Crystal record: LiMgH2 (P4/mmm)

LiMgH2 was modelled from AgZnH2 (P4/mmm; itself made from LiNiH2 by substitution) by replacing Ag by Li, then replacing Zn by Mg.

Method
r2SCAN: meta-GGA DFT (VASP), gave the structure
PBEsol: plane-wave DFT (VASP), relaxed for itself
MACE-MPA-0: machine-learned potential, relaxed for itself
LAK: meta-GGA DFT (VASP), relaxed for itself

Computing times, on virtual CPUs of a shared Intel Xeon server
Method | k-points | One run
r2SCAN (VASP) | 11×11×14 | not given
r2SCAN (GPAW) | 11×11×14 | 2.5 min on 2 CPUs
PBEsol (VASP) | 11×11×14 | not given
LAK (VASP) | 11×11×14 | not given
MACE-MPA-0 | n/a | under 1 s on 1 CPU
One run is the wall time to compute the 4-atom cell from scratch, at fixed geometry with those k-points, plus any analysis of its bands, orbitals and charges, which differs between methods.

A machine-learned potential finds that this structure, once disturbed, distorts and gains at least 168 meV per atom. The Fermi velocity is from interpolated bands, which at times puts it 10 to 20% too low. The density of states is a broadened average over interpolated bands, and can be 20% or more from the value at the Fermi level itself.

Structure
data_LiMgH2
_symmetry_space_group_name_H-M 'P4/mmm'
_symmetry_Int_Tables_number 123
_cell_length_a 3.729
_cell_length_b 3.729
_cell_length_c 3.416
_cell_angle_alpha 90
_cell_angle_beta 90
_cell_angle_gamma 90
loop_
_atom_site_label
_atom_site_fract_x
_atom_site_fract_y
_atom_site_fract_z
H1 0 0.5 0.5
Mg1 0.5 0.5 0.5
Li1 0 0 0

Stability
At 0 K, PBEsol finds it unstable, with imaginary vibration at the zone centre (down to 399i cm⁻¹).

Properties
Property | r2SCAN | PBEsol | MACE-MPA-0 | LAK
Formation energy (eV/atom) | −0.039 | −0.038 | −0.065 | −0.018
Volume per atom (Å³) | 11.88 | 11.75 | 11.68 | 12.18
Bulk modulus (GPa) | n/a | n/a | 33 | n/a
Density of states at E_F (states/eV per atom) | 0.20 | 0.22 | n/a | 0.20
Highest phonon at Γ (cm⁻¹) | n/a | 1470 | 1502 | n/a
Mean Fermi velocity (10⁵ m/s) | 6.7 | 6.5 | n/a | 6.7

It has no band gap in r2SCAN.